Hexagonal GdFe4C from first principles

The starting structure is that of LuFe4B (P6/mmm), with Lu replaced by Gd, and B replaced by C.

VASP relaxed the atoms and the lattice in PBE+U, with PBE PAW potentials (C, Fe_pv, Gd), a 520 eV cutoff, Gaussian smearing of 0.1 eV, U = 6 eV on Gd f and 6×6×4 k-points along the computed cell's own vectors. The spins are collinear and spin–orbit coupling is left out, so no moment has an orbital part. An atom's moment is the part within a sphere round it, so the atoms' moments needn't add up to the cell's. In a test, such moments on V to Ni lay typically 0.2 to 0.4 μB from measured ordered moments. In a test, a search of spin orders like the one below ended with antiparallel spins for three in four known antiferromagnets, and with parallel ones for seven in eight ferromagnets.

Computing times, on virtual CPUs of a shared server
Method | k-points | Work | Runs | Total CPU time
PBE+U (VASP) | 6×6×4 | 1 cell of 12 atoms, relaxed | 5 | 6.8 h
A total includes any relaxation, mostly from another method's geometry, and further runs for band edges, spin states, other properties or references, whose cells and meshes can differ.

The PBE+U formation energy is against the pure elements, each relaxed by the same method, and has no fitted corrections. In a test on known compounds, such values lay typically 0.05 eV per atom from measured enthalpies, and over 0.18 in one case of ten. It doesn't show whether the crystal is stable against other compounds.

The crystal is hexagonal (P6/mmm). Its 12-atom cell in fractional coordinates:
a, b, c = 5.097, 5.097, 6.787 Å; α, β, γ = 90°, 90°, 120°
C 0.6667 0.3333 0.5
C 0.3333 0.6667 0.5
Fe 0.6667 0.3333 0
Fe 0.3333 0.6667 0
Fe 0.5 0.5 0.7007
Fe 0.5 0 0.7007
Fe 0 0.5 0.7007
Fe 0.5 0.5 0.2993
Fe 0.5 0 0.2993
Fe 0 0.5 0.2993
Gd 0 0 0
Gd 0 0 0.5

Spin moments in μB, in the same order of atoms:
PBE+U: 0.07 0.07 −2.59 −2.59 −1.68 −1.68 −1.68 −1.68 −1.68 −1.68 7.04 7.07

Net spin moment of the 12-atom cell: PBE+U gives 0.30 μB
Formation energy: PBE+U gives −0.089 eV/atom
Volume: PBE+U gives 12.73 Å³ per atom

In PBE+U the state given has antiparallel spins that don't cancel, and no gap or one of under 0.1 eV. Its spins started with sizes of 3 μB on Fe and 7 μB on Gd. The crystal was first relaxed from a start with the spin of Gd opposed to those of the 3d metals, and one other pattern of signs was then tried at that geometry. The first state is the one given. The other had parallel spins, with a net moment of 27.69 μB for this cell, and lay 50 meV per atom of Fe or Gd above it. An order that wasn't tried may lie lower. The relaxation kept the symmetry of the atoms and their starting spins. Any distortions of under 0.02 Å were then averaged out.